Relaxed structures: In4Ga11GeP4As12

A second Ge atom was put on Ga sites at different distances from the first, in Ge-doped InGa3PAs3. All runs used one cell of 32 atoms, in which the atoms and the lattice relaxed.

In4Ga11GeP4As12 (Imm2), relaxed in r2SCAN:
{"group": "Imm2", "cell": {"a": 8.118, "b": 16.261, "c": 11.51}, "sites": [["As", "4c", 0.2401, 0.5, 0.8698], ["As", "4c", 0.2455, 0, 0.8672], ["As", "4d", 0, 0.1247, 0.6357], ["As", "4d", 0, 0.3742, 0.6364], ["As", "8e", 0.2402, 0.2494, 0.8702], ["Ga", "2b", 0, 0.5, 0.0039], ["Ga", "4d", 0, 0.2506, 0.0038], ["Ga", "8e", 0.2438, 0.3741, 0.2463], ["Ga", "8e", 0.2456, 0.1255, 0.2495], ["Ge", "2a", 0, 0, 0.0038], ["In", "2a", 0, 0, 0.499], ["In", "2b", 0, 0.5, 0.5024], ["In", "4d", 0, 0.2497, 0.4993], ["P", "4d", 0, 0.1285, 0.1281], ["P", "4d", 0, 0.3751, 0.1233]]}

In4Ga11GeP4As12 (Imm2), relaxed in PBEsol:
{"group": "Imm2", "cell": {"a": 8.104, "b": 16.216, "c": 11.473}, "sites": [["As", "4c", 0.2398, 0.5, 0.1299], ["As", "4c", 0.2452, 0, 0.1324], ["As", "4d", 0, 0.1247, 0.3641], ["As", "4d", 0, 0.3741, 0.3636], ["As", "8e", 0.2402, 0.2496, 0.13], ["Ga", "2b", 0, 0.5, 0.9953], ["Ga", "4d", 0, 0.2505, 0.9962], ["Ga", "8e", 0.2433, 0.374, 0.7536], ["Ga", "8e", 0.2451, 0.1251, 0.7508], ["Ge", "2a", 0, 0, 0.9962], ["In", "2a", 0, 0, 0.5011], ["In", "2b", 0, 0.5, 0.4975], ["In", "4d", 0, 0.2495, 0.501], ["P", "4d", 0, 0.1275, 0.8726], ["P", "4d", 0, 0.3749, 0.8764]]}

In4Ga11GeP4As12 (Imm2), relaxed in r2SCAN+D3(BJ)-ATM:
{"group": "Imm2", "cell": {"a": 8.086, "b": 16.199, "c": 11.465}, "sites": [["As", "4c", 0.2399, 0.5, 0.1303], ["As", "4c", 0.245, 0, 0.1329], ["As", "4d", 0, 0.1247, 0.3643], ["As", "4d", 0, 0.3743, 0.3636], ["As", "8e", 0.2399, 0.2494, 0.1299], ["Ga", "2b", 0, 0.5, 0.9959], ["Ga", "4d", 0, 0.2506, 0.996], ["Ga", "8e", 0.2437, 0.3741, 0.7537], ["Ga", "8e", 0.2455, 0.1255, 0.7505], ["Ge", "2a", 0, 0, 0.9959], ["In", "2a", 0, 0, 0.5011], ["In", "2b", 0, 0.5, 0.4981], ["In", "4d", 0, 0.2497, 0.5009], ["P", "4d", 0, 0.1286, 0.8718], ["P", "4d", 0, 0.3751, 0.8767]]}

In2Ga5GeP2As6 (P1), close pair, relaxed in r2SCAN:
32
Lattice="0.0065 -8.166 0.021 8.1484 -4.1046 5.7789 -8.136 4.0746 5.7405" pbc="T T T"
As 0.012 -6.197 1.539
As 0.024 -2.025 1.567
Ga -2.03 -6.086 2.927
Ga 2.05 -6.088 2.938
Ga -2.034 -2.108 2.929
Ga 2.05 -2.114 2.97
As 2.038 -8.17 4.231
As -2.027 -0.008 4.189
P -6.016 -4.088 4.269
P -2.018 -4.098 4.337
P 6.014 -4.13 4.268
P 2.043 -4.112 4.363
Ga -4.044 -4.077 5.688
Ga 0 -4.082 5.713
Ga 4.061 -4.122 5.725
In 4.068 -8.191 5.806
In -8.12 -0.024 5.757
In -4.051 -0.014 5.771
In -0.01 -0.019 5.78
As -4.081 -6.029 7.247
As -4.079 -2.143 7.24
As 4.097 -6.067 7.276
As 0.008 -6.044 7.275
As 4.1 -2.157 7.25
As 0.014 -2.138 7.264
Ga -2.047 -2.006 8.62
Ga 2.068 -2.024 8.648
Ge -2.053 -6.151 8.697
Ga 2.071 -6.179 8.688
As 2.062 -4.091 9.968
As -2.026 -4.04 9.964
Ge 0.016 -0.072 11.462

In2Ga5GeP2As6 (P1), close pair, relaxed in PBEsol:
32
Lattice="0.0073 -8.1524 0.0234 8.1263 -4.1003 5.7566 -8.1171 4.0668 5.7202" pbc="T T T"
As 0.01 -6.187 1.527
As 0.02 -2.021 1.548
Ga -2.029 -6.074 2.916
Ga 2.045 -6.077 2.925
Ga -2.033 -2.112 2.917
Ga 2.044 -2.117 2.958
As 2.028 -8.158 4.212
As -2.02 -0.01 4.167
P -6.02 -4.08 4.271
P -2.014 -4.094 4.319
P 2.036 -4.108 4.341
P 6.021 -4.118 4.269
Ga -4.033 -4.071 5.674
Ga -0.002 -4.078 5.686
Ga 4.049 -4.114 5.706
In -8.099 -0.029 5.728
In 4.051 -8.183 5.785
In -4.035 -0.018 5.753
In -0.013 -0.023 5.761
As 4.08 -6.062 7.249
As -4.068 -6.025 7.228
As 0.009 -6.034 7.247
As 4.081 -2.153 7.227
As -4.066 -2.139 7.22
As 0.014 -2.14 7.236
Ga -2.034 -1.998 8.591
Ga 2.055 -2.017 8.622
Ga 2.058 -6.176 8.663
Ge -2.042 -6.145 8.673
As 2.061 -4.086 9.931
As -2.027 -4.035 9.93
Ge 0.013 -0.073 11.421

In2Ga5GeP2As6 (P1), close pair, relaxed in r2SCAN+D3(BJ)-ATM:
32
Lattice="0.0076 -8.1356 0.0227 8.1161 -4.0917 5.757 -8.1021 4.0593 5.7145" pbc="T T T"
As 0.014 -6.18 1.53
As 0.026 -2.018 1.564
Ga -2.02 -6.065 2.914
Ga 2.043 -6.067 2.926
Ga -2.025 -2.103 2.919
Ga 2.043 -2.11 2.962
As 2.031 -8.14 4.215
As -2.017 -0.009 4.17
P -5.991 -4.071 4.251
P -2.008 -4.086 4.319
P 2.036 -4.1 4.346
Ga -4.027 -4.063 5.663
Ga 0.001 -4.07 5.689
Ga 4.046 -4.109 5.702
In -8.086 -0.026 5.733
In -4.033 -0.014 5.748
In 4.053 -8.162 5.786
In -0.009 -0.019 5.758
As -4.063 -6.005 7.219
As 0.009 -6.021 7.248
As 4.082 -6.044 7.249
As 4.085 -2.153 7.22
As -4.061 -2.137 7.209
As 0.016 -2.133 7.234
Ga -2.036 -1.997 8.582
Ga 2.061 -2.017 8.613
Ga 2.063 -6.157 8.654
Ge -2.044 -6.127 8.665
As 2.056 -4.076 9.927
As -2.015 -4.022 9.923
P -2.112 -0.054 9.964
Ge 0.016 -0.08 11.41

In2Ga5GeP2As6 (Amm2), far pair, relaxed in r2SCAN:
{"group": "Amm2", "cell": {"a": 8.202, "b": 8.107, "c": 11.511}, "sites": [["As", "4c", 0.2506, 0, 0.3653], ["As", "4d", 0, 0.2428, 0.1341], ["As", "4e", 0.5, 0.2383, 0.129], ["Ga", "2b", 0.5, 0, 0.9946], ["Ga", "8f", 0.2539, 0.2453, 0.7522], ["Ge", "2a", 0, 0, 0.9938], ["In", "2a", 0, 0, 0.4999], ["In", "2b", 0.5, 0, 0.5012], ["P", "4c", 0.2612, 0, 0.8725]]}

In2Ga5GeP2As6 (Amm2), far pair, relaxed in PBEsol:
{"group": "Amm2", "cell": {"a": 8.19, "b": 8.095, "c": 11.459}, "sites": [["As", "4c", 0.2507, 0, 0.3652], ["As", "4d", 0, 0.2425, 0.1332], ["As", "4e", 0.5, 0.239, 0.1295], ["Ga", "2b", 0.5, 0, 0.9951], ["Ga", "8f", 0.2532, 0.2449, 0.7521], ["Ge", "2a", 0, 0, 0.9933], ["In", "2a", 0, 0, 0.4993], ["In", "2b", 0.5, 0, 0.5011], ["P", "4c", 0.2587, 0, 0.8735]]}

In2Ga5GeP2As6 (Amm2), far pair, relaxed in r2SCAN+D3(BJ)-ATM:
{"group": "Amm2", "cell": {"a": 8.168, "b": 8.076, "c": 11.465}, "sites": [["As", "4c", 0.2505, 0, 0.3653], ["As", "4d", 0, 0.2425, 0.1341], ["As", "4e", 0.5, 0.2382, 0.1291], ["Ga", "2b", 0.5, 0, 0.9945], ["Ga", "8f", 0.2539, 0.2452, 0.7522], ["Ge", "2a", 0, 0, 0.9935], ["In", "2a", 0, 0, 0.5001], ["In", "2b", 0.5, 0, 0.5014], ["P", "4c", 0.2613, 0, 0.8724]]}
